Relaxed structures: HfTiSi2

One point defect at a time was put into HfTiSi2: Ti vacancy; H interstitial. The perfect cell has 32 atoms. Its lattice was held, and the atoms relaxed.

HfTiSi2 (Pmc21), relaxed in PBEsol (GPAW):
{"group": "Pmc2_1", "cell": {"a": 3.697, "b": 5.106, "c": 6.684}, "sites": [["Hf", "2a", 0, 0.121, 0.6752], ["Si", "2a", 0, 0.3973, 0.0439], ["Si", "2b", 0.5, 0.1132, 0.9571], ["Ti", "2b", 0.5, 0.375, 0.3239]]}

A neutral Ti vacancy in HfTiSi2 (Pmc21), 32-atom cell, relaxed in PBEsol (GPAW):
31
Lattice="-6.6836 0 -5.1057 6.6836 0 -5.1057 0 -7.3934 -5.1057" pbc="T T T"
Si 0.359 -6.428 -12.028
Si -3.044 -6.466 -10.97
Si 3.563 -6.431 -10.99
Ti -1.191 -4.621 -10.842
Hf -5.509 -6.482 -9.569
Hf 1.159 -6.495 -9.538
Si -3.628 -4.621 -9.524
Si 3.012 -4.621 -9.516
Hf 1.159 -2.747 -9.538
Si -0.276 -4.621 -8.356
Si 6.43 -4.621 -8.372
Hf -2.156 -6.46 -8.323
Hf 4.514 -6.446 -8.325
Hf -2.156 -2.781 -8.323
Hf 4.514 -2.796 -8.325
Si -0.289 -0.907 -8.32
Ti 2.18 -4.621 -7.017
Ti -4.526 -0.92 -7.019
Ti 2.158 -0.929 -7.019
Si 0.279 -6.464 -6.902
Si -6.325 -2.814 -6.922
Si 0.279 -2.777 -6.902
Si -3.121 -2.811 -5.884
Si 3.64 -2.776 -5.864
Ti -1.178 -4.621 -5.73
Ti -1.184 -0.922 -5.717
Ti 5.499 -0.926 -5.717
Hf 1.175 -2.76 -4.463
Si -3.606 -0.933 -4.413
Si 3.077 -0.915 -4.413
Si -0.289 -0.941 -3.214

A neutral H interstitial in HfTiSi2 (Pmc21), 32-atom cell, relaxed in PBEsol (GPAW):
33
Lattice="-6.6836 0 -5.1057 6.6836 0 -5.1057 0 -7.3934 -5.1057" pbc="T T T"
Si 0.295 -6.465 -12.017
Si -3.046 -6.477 -10.971
Si 3.626 -6.51 -10.935
Ti -1.184 -4.621 -10.841
Hf -5.516 -6.468 -9.555
Hf 1.179 -6.485 -9.562
Si -3.648 -4.621 -9.572
Hf 1.179 -2.757 -9.562
Si 3.059 -4.621 -9.528
Si -0.235 -4.621 -8.393
Si 6.39 -4.621 -8.362
Si -0.291 -0.928 -8.354
Hf 4.514 -6.475 -8.319
Hf -2.169 -6.439 -8.312
Hf -2.169 -2.803 -8.312
Hf 4.514 -2.767 -8.319
H -2.532 -4.621 -7.284
Ti -4.486 -4.621 -7.034
Ti 2.177 -4.621 -7.036
Ti -4.522 -0.926 -7.021
Ti 2.162 -0.922 -7.021
Si 0.297 -6.463 -6.912
Si -6.389 -2.776 -6.912
Si 0.297 -2.779 -6.912
Si 3.638 -2.764 -5.865
Ti -1.192 -4.621 -5.762
Si -3.058 -2.731 -5.829
Ti -1.172 -0.924 -5.743
Ti 5.512 -0.924 -5.743
Hf 1.168 -2.774 -4.449
Si -3.628 -0.904 -4.39
Si 3.055 -0.944 -4.39
Si -0.291 -0.92 -3.249
